Relaxed structures: Au3In5Sn

Films of Au3In5Sn were cut with (010) or (100) faces. Each has the bulk's composition, and bare surfaces. Indices refer to the conventional cell of the ordered crystal (Imm2). On the cubic axes of the simpler crystal in which In and Sn aren't told apart, (010) is of the type {110} and (100) is of the type {110}. The in-plane lattice was held at the bulk's, and all atoms relaxed.

Au3In5Sn (Imm2), relaxed in PBEsol:
{"group": "Imm2", "cell": {"a": 4.624, "b": 13.896, "c": 6.606}, "sites": [["Au", "2b", 0, 0.5, 0.0014], ["Au", "4d", 0, 0.1662, 0.9992], ["In", "2a", 0, 0, 0.2514], ["In", "4d", 0, 0.3308, 0.2494], ["In", "4d", 0, 0.334, 0.7499], ["Sn", "2a", 0, 0, 0.7501]]}

The (010) surface of Au3In5Sn (Imm2), 13.9 Å film, relaxed in r2SCAN:
18
Lattice="4.6514 0 0 0 6.6384 0 0 0 24.6485" pbc="T T F"
In 0 1.605 6.279
In 0 5.052 6.374
Au 2.326 3.368 6.598
Sn 2.326 1.637 8.778
In 2.326 5.026 8.839
Au 0 0.007 8.876
Au 2.326 3.28 11.112
In 0 1.612 11.213
In 0 4.965 11.153
In 2.326 4.931 13.435
In 2.326 1.646 13.496
Au 0 6.599 13.536
In 0 1.706 15.809
Au 2.326 3.326 15.773
Sn 0 4.957 15.87
Au 0 0.049 18.05
In 2.326 1.733 18.275
In 2.326 4.925 18.37

The (010) surface of Au3In5Sn (Imm2), 13.9 Å film, relaxed in PBEsol:
18
Lattice="4.6239 0 0 0 6.6055 0 0 0 24.6485" pbc="T T F"
In 0 1.612 6.34
In 0 5.007 6.423
Au 2.312 3.338 6.609
Sn 2.312 1.64 8.808
Au 0 0.009 8.878
In 2.312 4.991 8.852
Au 2.312 3.27 11.128
In 0 1.61 11.213
In 0 4.944 11.155
In 2.312 4.913 13.436
In 2.312 1.642 13.494
Au 0 6.573 13.52
In 0 1.688 15.797
Au 2.312 3.312 15.77
Sn 0 4.943 15.841
Au 0 0.035 18.04
In 2.312 1.705 18.226
In 2.312 4.915 18.309

The (100) surface of Au3In5Sn (Imm2), 9.2 Å film, relaxed in r2SCAN:
36
Lattice="13.9703 0 0 0 6.6384 0 0 0 19.9356" pbc="T T F"
In 2.296 1.579 6.333
In 11.675 1.579 6.333
In 2.37 5.013 6.295
In 11.601 5.013 6.295
In 6.985 5.067 6.329
Sn 6.985 1.585 6.377
Au 0 3.251 6.573
Au 4.689 3.318 6.56
Au 9.281 3.318 6.56
Sn 0 5.018 8.693
In 4.635 1.642 8.763
In 9.336 1.642 8.763
In 4.658 5.026 8.781
In 9.313 5.026 8.781
Au 6.985 0.081 8.864
In 0 1.638 8.876
Au 2.322 6.634 8.854
Au 11.648 6.634 8.854
Au 4.663 3.314 11.081
Au 9.307 3.314 11.081
Au 0 3.4 11.071
In 6.985 4.957 11.06
In 2.328 1.707 11.154
Sn 6.985 1.699 11.243
In 11.643 1.707 11.154
In 2.351 4.962 11.173
In 11.62 4.962 11.173
Au 2.296 6.638 13.375
Au 6.985 6.57 13.363
Au 11.674 6.638 13.375
In 0 1.747 13.606
In 4.615 1.694 13.641
In 9.355 1.694 13.641
Sn 0 4.904 13.559
In 4.69 4.899 13.603
In 9.281 4.899 13.603

The (100) surface of Au3In5Sn (Imm2), 9.2 Å film, relaxed in PBEsol:
36
Lattice="13.8959 0 0 0 6.6055 0 0 0 19.9356" pbc="T T F"
In 2.353 4.976 6.342
In 11.543 4.976 6.342
In 2.292 1.591 6.372
Sn 6.948 1.59 6.397
In 11.604 1.591 6.372
In 6.948 5.026 6.379
Au 0 3.257 6.574
Au 4.664 3.295 6.568
Au 9.232 3.295 6.568
Sn 0 4.985 8.721
In 4.609 1.639 8.779
In 9.287 1.639 8.779
In 4.637 4.991 8.791
In 9.259 4.991 8.791
Au 2.308 6.6 8.847
Au 11.587 6.6 8.847
Au 6.948 0.073 8.861
In 0 1.638 8.862
In 2.311 1.688 11.145
In 11.585 1.688 11.145
Au 4.639 3.297 11.089
Au 9.256 3.297 11.089
Au 0 3.376 11.075
In 6.948 4.941 11.074
Sn 6.948 1.683 11.214
In 2.339 4.941 11.157
In 11.557 4.941 11.157
Au 2.284 6.597 13.368
Au 6.948 6.56 13.361
Au 11.612 6.597 13.368
Sn 0 4.892 13.538
In 0 1.723 13.556
In 4.595 1.674 13.594
In 9.301 1.674 13.594
In 4.656 4.894 13.564
In 9.24 4.894 13.564
